Relaxed structures: ZnCdSe2

One point defect at a time was put into ZnCdSe2: Cd vacancy; Zn vacancy. The perfect cell has 28 atoms. Its lattice was held, and the atoms relaxed.

A neutral Cd vacancy in ZnCdSe2 (R3m), 28-atom cell, spin-polarized, relaxed in PBEsol (Quantum ESPRESSO):
{"group": "R3", "cell": {"a": 10.932, "c": 20.45}, "sites": [["Cd", "9b", 0.0552, 0.8032, 0.5943], ["Cd", "9b", 0.1458, 0.4157, 0.9295], ["Se", "3a", 0, 0, 0.3092], ["Se", "3a", 0, 0, 0.8051], ["Se", "9b", 0.0383, 0.8362, 0.9745], ["Se", "9b", 0.0472, 0.8075, 0.4642], ["Se", "9b", 0.1417, 0.4265, 0.7995], ["Se", "9b", 0.146, 0.4265, 0.3089], ["Zn", "3a", 0, 0, 0.4297], ["Zn", "9b", 0.047, 0.811, 0.0927], ["Zn", "9b", 0.1498, 0.4383, 0.4295]]}

A neutral Zn vacancy in ZnCdSe2 (R3m), 28-atom cell, spin-polarized, relaxed in PBEsol (Quantum ESPRESSO):
{"group": "R3", "cell": {"a": 10.932, "c": 20.45}, "sites": [["Cd", "3a", 0, 0, 0.4974], ["Cd", "9b", 0.0472, 0.807, 0.1606], ["Cd", "9b", 0.1512, 0.4422, 0.4992], ["Se", "3a", 0, 0, 0.3692], ["Se", "3a", 0, 0, 0.8949], ["Se", "9b", 0.0471, 0.8096, 0.0339], ["Se", "9b", 0.0505, 0.8105, 0.548], ["Se", "9b", 0.1398, 0.4301, 0.3699], ["Se", "9b", 0.143, 0.43, 0.8809], ["Zn", "9b", 0.0414, 0.8016, 0.6686], ["Zn", "9b", 0.1458, 0.4257, 0.0016]]}
